Crystal record: Rb2AuBr7 (I4/mmm)

The starting structure is a calculated one from the Alexandria database (agm004480205).

How was it computed?
HSE06: hybrid DFT (VASP), gave the structure
G0W0@PBE: many-body GW (VASP), at the HSE06 geometry
r2SCAN: meta-GGA DFT (VASP), relaxed for itself

Computing times, on virtual CPUs of a shared Intel Xeon server
Method | k-points | One run
HSE06 (VASP) | 2×2×2 | not given
r2SCAN (VASP) | 4×4×4 | not given
rSCAN (GPAW) | 4×4×4 | 5.3 min on 4 CPUs
MS-PBEl (VASP) | 4×4×4 | not given
M06-SX (VASP) | 2×2×2 | not given
G0W0@PBE (VASP) | 2×2×2 | not given
evGW0@PBEsol (VASP) | 2×2×2 | not given
One run is the wall time to compute the 10-atom cell from scratch, at fixed geometry with those k-points, plus any analysis of its bands, orbitals and charges, which differs between methods. Semilocal runs correct the energies, forces and stresses of HSE06 (VASP) and M06-SX (VASP) for a coarse k-mesh, and a single run's time leaves them out.

A machine-learned potential finds that this structure, once disturbed, distorts and gains at least 29 meV per atom. The G0W0@PBE k-mesh misses a band edge, which was reached by a step of 0.15 eV along the r2SCAN bands. The formation energy's elemental references include the Br2 molecule. The HSE06 k-mesh is coarse, which can put its gap about 0.05 eV off.

What does the calculation predict?
Property | Method and value
Band gap (eV) | HSE06 gives 2.22, G0W0@PBE gives 2.86, r2SCAN gives 1.40
Formation energy (eV/atom) | HSE06 gives −0.916, r2SCAN gives −1.056
Volume per atom (Å³) | HSE06 gives 38.18, r2SCAN gives 36.61
Harmonic-mean electron mass (m_e) | HSE06 gives 0.456, r2SCAN gives 0.355

The self-consistent evGW0@PBEsol in the program VASP gives a band gap of 3.02 eV.

What is known of its stability?
At 0 K, the machine-learned potential PET-MAD-S 1.6 finds it unstable, with imaginary vibration at the zone centre (down to 28i cm⁻¹).

Where are the atoms?
The crystal is tetragonal (I4/mmm). Its primitive cell in POSCAR format:
Rb2AuBr7
1.0
-4.0598 4.0598 5.7911
4.0598 -4.0598 5.7911
4.0598 4.0598 -5.7911
Br Rb Au
7 2 1
Direct
0.5 0.5 0
0.2818 0.2818 0
0.7182 0.7182 0
0.2128 0.2128 0.4257
0.7872 0.7872 0.5743
0.2128 0.7872 0
0.7872 0.2128 0
0.75 0.25 0.5
0.25 0.75 0.5
0 0 0